Computed properties of HfMo3N4 (P4/mmm)

This crystal was derived from HfZr3N4 (P4/mmm; itself made from ZrN by substitution) by replacing Zr by Mo.

Structure relaxed by PBE in the program VASP. Relaxed separately: the machine-learned potential MACE-MPA-0.

Computing times, on virtual CPUs of a shared server
Method | k-points | One run
PBE (VASP) | 11×11×4 | 2.7 min on 1 CPU
LAK (VASP) | 11×11×4 | 5.2 min on 2 CPUs
MACE-MPA-0 | n/a | under 1 s on 1 CPU
One run is the wall time to compute the 8-atom cell from scratch, at fixed geometry with those k-points, plus any analysis of its bands, orbitals and charges, which differs between methods.

A machine-learned potential finds that this structure, once disturbed, distorts and gains at least 154 meV per atom. The density of states is a broadened average over interpolated bands, and can be 20% or more from the value at the Fermi level itself.

Method | Formation energy (eV/atom) | Volume per atom (Å³) | Density of states at E_F (states/eV per atom)
PBE | −0.488 | 10.62 | 0.66
MACE-MPA-0 | −0.610 | 10.97 | n/a

It has no band gap in PBE, and the states at the Fermi level are mainly Mo d.

At 0 K, MACE-MPA-0 finds it unstable against strain.

data_HfMo3N4
_symmetry_space_group_name_H-M 'P4/mmm'
_symmetry_Int_Tables_number 123
_cell_length_a 3.108
_cell_length_b 3.108
_cell_length_c 8.794
_cell_angle_alpha 90
_cell_angle_beta 90
_cell_angle_gamma 90
loop_
_atom_site_label
_atom_site_fract_x
_atom_site_fract_y
_atom_site_fract_z
N1 0 0 0
N2 0.5 0.5 0.2514
N3 0 0 0.5
Mo1 0 0 0.2632
Mo2 0.5 0.5 0.5
Hf1 0.5 0.5 0